Relaxed structures: MoTe2

In a sheet of MoTe2, a fraction x of the Mo atoms was replaced by W. Every composition used one cell of 9 atoms with 3 of these sites, and the atoms and the in-plane lattice relaxed.

A sheet of Mo2WTe6, relaxed in PBEsol (GPAW):
9
Lattice="0 6.0367 0 -5.2279 -3.0184 0 0 0 16.6335" pbc="T T F"
Te -1.748 1.003 6.512
Te -3.48 4.022 6.512
Te 0 4.03 6.512
Mo -1.743 -1.006 8.317
Mo -3.485 2.012 8.317
W 0 2.012 8.317
Te -1.748 1.003 10.121
Te -3.48 4.022 10.121
Te 0 4.03 10.121

A sheet of MoW2Te6, relaxed in PBEsol (GPAW):
9
Lattice="0 6.0394 0 -5.2303 -3.0197 0 0 0 16.6379" pbc="T T F"
Te -3.482 -2.01 6.511
Te -1.743 1.001 6.511
Te -0.005 4.029 6.511
Mo -1.743 -1.007 8.319
W -3.487 2.013 8.319
W 0 2.013 8.319
Te -3.482 -2.01 10.126
Te -1.743 1.001 10.126
Te -0.005 4.029 10.126
